Crystal record: AlInGe2O7 (Imma)

This crystal was derived from In2Ge2O7 (Fd-3m) by replacing 50% of the In by Al in an ordered pattern.

How was it computed?
Structure relaxed by HSE06 in the program VASP. Relaxed separately: r2SCAN (VASP) and the machine-learned potential MACE-MPA-0.

Computing times, on virtual CPUs of a shared Intel Xeon server
Method | k-points | One run
HSE06 (VASP) | 2×2×2 | 6.4 min on 16 CPUs
r2SCAN (VASP) | 4×4×4 | 2.9 min on 4 CPUs
TPSS (VASP) | 4×4×4 | 8.3 min on 2 CPUs
TM (VASP) | 4×4×4 | 3.1 min on 6 CPUs
RS-DDH (VASP) | 2×2×2 | 5.6 min on 16 CPUs
MACE-MPA-0 | n/a | 1 s on 1 CPU
One run is the wall time to compute the 22-atom cell from scratch, at fixed geometry with those k-points, plus any analysis of its bands, orbitals and charges, which differs between methods. One run of RS-DDH (VASP) leaves out the run for its permittivity. Semilocal runs correct the energies, forces and stresses of HSE06 (VASP) for a coarse k-mesh, and a single run's time leaves them out.

A machine-learned potential finds that this structure, once disturbed, distorts and gains at least 40 meV per atom. The HSE06 k-mesh is coarse, which can put its gap about 0.1 eV off.

Where are the atoms?
data_AlInGe2O7
_symmetry_space_group_name_H-M 'Imma'
_symmetry_Int_Tables_number 74
_cell_length_a 6.65
_cell_length_b 6.754
_cell_length_c 9.592
_cell_angle_alpha 90
_cell_angle_beta 90
_cell_angle_gamma 90
loop_
_atom_site_label
_atom_site_fract_x
_atom_site_fract_y
_atom_site_fract_z
O1 0 0.25 0.4025
O2 0.2167 0.5453 0.1201
O3 0 0.25 0.0859
O4 0 0.25 0.6795
Ge1 0.25 0.25 0.75
Ge2 0 0 0
In1 0.25 0.25 0.25
Al1 0 0 0.5

What is known of its stability?
At 0 K, MACE-MPA-0 finds it unstable, with imaginary vibration at the zone centre (down to 249i cm⁻¹).

What does the calculation predict?
Property | HSE06 | r2SCAN | MACE-MPA-0
Band gap (eV) | 3.63 | 2.51 | n/a
Formation energy (eV/atom) | −1.887 | −2.038 | −1.925
Volume per atom (Å³) | 9.79 | 9.88 | 10.19
Harmonic-mean electron mass (m_e) | n/a | 0.268 | n/a
Harmonic-mean hole mass (m_e) | n/a | 1.61 | n/a

In HSE06 the gap is indirect; the valence edge is mainly O p; the conduction edge is mainly In s and O s.